Computed properties of WTi2Se6 (P-31m)

WTi2Se6 was modelled from WTi2O6 (P-31m) by replacing O by Se.

How was it computed?
The geometry is from r2SCAN (VASP, 520 eV cutoff) under symmetry constraints. Single-point runs followed with PBEsol+SOC (VASP). Values from PBEsol (VASP) follow a separate relaxation.

Computing times, on virtual CPUs of a shared Intel Xeon server
Method | k-points | One run
r2SCAN (VASP) | 6×6×6 | 4.2 min on 4 CPUs
PBEsol (VASP) | 6×6×6 | 5.4 min on 2 CPUs
PBEsol+SOC (VASP) | 6×6×6 | 3.1 min on 6 CPUs
SCAN (VASP) | 6×6×6 | 4.3 min on 8 CPUs
TM (VASP) | 6×6×6 | 25 min on 8 CPUs
HSE06 (VASP) | 3×3×3 | 8.4 min on 16 CPUs
One run is the wall time to compute the 9-atom cell from scratch, at fixed geometry with those k-points, plus any analysis of its bands, orbitals and charges, which differs between methods.

r2SCAN tends to overstate a metal's moments. Optical values are for the mean permittivity over polarisations, from direct transitions, broadened by 0.1 eV or more, and lack excitons, local fields and phonons. They have a k-mesh of their own (8×8×8), which can leave them a few per cent off. Free electrons have Gaussian fillings of 0.2 eV here, and an assumed damping of 0.1 eV. In tests on known metals, the reflectance of orange or red light was typically 5 points off, but up to 30 in coloured ones such as copper and gold. Where d or f shells are partly filled, semilocal DFT can put their empty levels several eV too low, or make an insulator a metal, and the spectrum is then far off. In tests on known crystals, the index and extinction at 193 nm were typically 0.1 off, and at times 0.6. The spins were started parallel, and another order may lie lower.

Where are the atoms?
The crystal is trigonal (P-31m). Its primitive cell in extended XYZ format, in Å:
9
Lattice="6.3286 0 0 -3.1643 5.4807 0 0 0 5.629" pbc="T T T"
Se 2.111 0 1.428
Se 4.218 0 4.201
Se -1.055 1.828 1.428
Se -2.109 3.653 4.201
Se 2.109 3.653 1.428
Se 1.055 1.828 4.201
Ti 0 3.654 0
Ti 3.164 1.827 0
W 0 0 2.814

What does the calculation predict?
Property | Method and value
Formation energy (eV/atom) | r2SCAN gives −0.837, PBEsol gives −0.703
Spin moment per atom (μB) | r2SCAN gives 0.22, PBEsol gives 0.16, PBEsol+SOC gives 0.17
Volume per atom (Å³) | r2SCAN gives 21.69, PBEsol gives 20.92
Reflectance at 589 nm (%) | r2SCAN gives 47.7, PBEsol gives 52.6
Refractive index at 589 nm | r2SCAN gives 3.10, PBEsol gives 2.86
Extinction coefficient at 193 nm | r2SCAN gives 1.37, PBEsol gives 1.42

It has no band gap in r2SCAN, and the states at the Fermi level are mainly Ti d and W d. LDA in the program GPAW disagrees on the spin moment per atom, giving 0.00 μB.